Crystal record: Rb3OsS4 (I4/mmm)

This crystal was derived from Rb3OsO4 (I4/mmm) by replacing O by S.

How was it computed?
We optimised the atoms and lattice with plane-wave PBEsol in VASP, keeping the symmetry. We then ran SCAN+rVV10 (VASP) on the result. For comparison we relaxed it with the machine-learned potential MACE-MPA-0.

Computing times, on virtual CPUs of a shared AMD EPYC server
Method | k-points | One run
PBEsol (VASP) | 8×8×8 | 3.1 min on 4 CPUs
SCAN+rVV10 (VASP) | 8×8×8 | 7.3 min on 4 CPUs
r2SCAN (VASP) | 8×8×8 | 3 min on 16 CPUs
HSE06 (VASP) | 6×6×6 | 24 min on 16 CPUs
MACE-MPA-0 | n/a | under 1 s on 1 CPU
One run is the wall time to compute the 8-atom cell from scratch, at fixed geometry with those k-points, plus any analysis of its bands, orbitals and charges, which differs between methods. HSE06 (VASP) takes its exact exchange from every second k-point along each axis.

A machine-learned potential finds that this structure, once disturbed, distorts and gains at least 140 meV per atom. The formation energy's elemental references include the S8 molecule. SCAN+rVV10 is the meta-GGA SCAN with nonlocal correlation for dispersion forces. The spins were started parallel, and another order may lie lower.

Where are the atoms?
The crystal is tetragonal (I4/mmm). Its primitive cell in fractional coordinates:
a, b, c = 6.646, 6.646, 6.646 Å; α, β, γ = 107.95°, 107.95°, 112.56°
S 0.2966 0.2966 0.5932
S 0.7034 0.7034 0.4068
S 0.2966 0.7034 0
S 0.7034 0.2966 0
Rb 0 0 0
Rb 0.75 0.25 0.5
Rb 0.25 0.75 0.5
Os 0.5 0.5 0

What does the calculation predict?
Property | Method and value
Formation energy (eV/atom) | PBEsol gives −0.519, MACE-MPA-0 gives −0.535
Spin moment per atom (μB) | PBEsol gives 0.08, SCAN+rVV10 gives 0.13
Volume per atom (Å³) | PBEsol gives 28.19, MACE-MPA-0 gives 32.71
Bulk modulus (GPa) | MACE-MPA-0 gives 17

It has no band gap in PBEsol, and the states at the Fermi level are mainly Os d and S p. r2SCAN in the program VASP disagrees on the formation energy, giving −0.687 eV/atom.

What is known of its stability?
At 0 K, MACE-MPA-0 finds it unstable, with imaginary vibration at the zone centre (down to 66i cm⁻¹).